Trigonal In3Se4 from first principles

The starting structure is a calculated one from the Materials Cloud three-dimensional crystals database, as copied in the data set Massive Atomic Diversity.

Method
Our DFT code relaxed the cell in r2SCAN+D3(BJ), with our DFT code's soft PAW datasets, plane waves to 500 eV, Gaussian smearing of 0.1 eV. A copy was also relaxed with rVV10 (our DFT code).

Computing times, on virtual CPUs of a shared AMD EPYC server
Method | k-points | One run
r2SCAN+D3(BJ) (our DFT code) | 11×11×11 | 2 min on 1 CPU
r2SCAN+D3(BJ) (VASP) | 11×11×11 | not given
rVV10 (our DFT code) | 11×11×11 | 80 s on 1 CPU
r2SCAN+D3(BJ)-ATM+SOC (our DFT code) | 11×11×11 | 80 s on 6 CPUs
r2SCAN-L (VASP) | 11×11×11 | not given
HSE06+D3(BJ) (our DFT code) | 10×10×10 | 68 s on 16 CPUs
HISS (our DFT code) | 10×10×10 | 71 s on 16 CPUs
One run is the wall time to compute the 7-atom cell from scratch, at fixed geometry with those k-points, plus any analysis of its bands, orbitals and charges, which differs between methods.

The density of states is a broadened average over interpolated bands, and can be 20% or more from the value at the Fermi level itself. The k-mesh alone can make changes of about 3% in the density of states, so its trend here is hardly resolved.

Structure
The crystal is trigonal (R-3m). Its primitive cell in JSON:
{"lattice_angstrom": [[1.9975, 3.4598, 0.0], [-1.9975, 3.4598, 0.0], [0.0, -2.3065, 12.7609]], "species": ["Se", "Se", "Se", "Se", "In", "In", "In"], "fractional": [[0.1268, 0.1268, 0.3803], [0.8732, 0.8732, 0.6197], [0.2907, 0.2907, 0.872], [0.7093, 0.7093, 0.128], [0.0, 0.0, 0.0], [0.4261, 0.4261, 0.2783], [0.5739, 0.5739, 0.7217]]}

Properties
Property | Method and value
Formation energy (eV/atom) | r2SCAN+D3(BJ) gives −0.663, rVV10 gives −0.478
Volume per atom (Å³) | r2SCAN+D3(BJ) gives 25.20, rVV10 gives 26.46
Density of states at E_F (states/eV per atom) | r2SCAN+D3(BJ) gives 0.15, rVV10 gives 0.19

It has no band gap in r2SCAN+D3(BJ), and the states at the Fermi level are mainly In s and Se p. It has none in HSE06+D3(BJ) or HISS either.